Crystal record: Fe2Co5 (I4/mmm)

The starting structure is that of Co (Fm-3m), with 2/7 of the Co replaced by Fe in one ordered arrangement.

The geometry is from LDA (420 eV cutoff) under symmetry constraints. Values from the machine-learned potential PET-OMat-S and r2SCAN follow a separate relaxation.

Computing times, on virtual CPUs of a shared Intel Xeon (Granite Rapids) server
Method | k-points | One run
LDA | 15×15×15 | 78 s on 12 CPUs
r2SCAN | 15×15×15 | 2.4 min on 8 CPUs
PET-OMat-S | n/a | under 1 s on 1 CPU
One run is the wall time to compute the 7-atom cell from scratch, at fixed geometry with those k-points, plus any analysis of its bands, orbitals and charges, which differs between methods.

A machine-learned potential finds that this structure, once disturbed, distorts and gains at least 13 meV per atom. The density of states is a broadened average over interpolated bands, and can be 20% or more from the value at the Fermi level itself. Bulk Fe2Co5 was computed with parallel spins. At its relaxed geometry under LDA, the lower of two antiparallel starts ends within 15 meV per magnetic atom, so the true order is left open.

Formation energy (eV/atom): PET-OMat-S gives 0.029
Spin moment per atom (μB): r2SCAN gives 2.07
Volume per atom (Å³): PET-OMat-S gives 11.11
Bulk modulus (GPa): PET-OMat-S gives 157
Density of states at E_F (states/eV per atom): r2SCAN gives 0.77

At 0 K, PET-OMat-S finds no imaginary vibration at the zone centre. In LDA it is unstable against its elements.

data_Fe2Co5
_symmetry_space_group_name_H-M 'I4/mmm'
_symmetry_Int_Tables_number 139
_cell_length_a 2.391
_cell_length_b 2.391
_cell_length_c 23.861
_cell_angle_alpha 90
_cell_angle_beta 90
_cell_angle_gamma 90
loop_
_atom_site_label
_atom_site_fract_x
_atom_site_fract_y
_atom_site_fract_z
Fe1 0 0 0.4286
Co1 0 0 0.1414
Co2 0 0 0.2861
Co3 0 0 0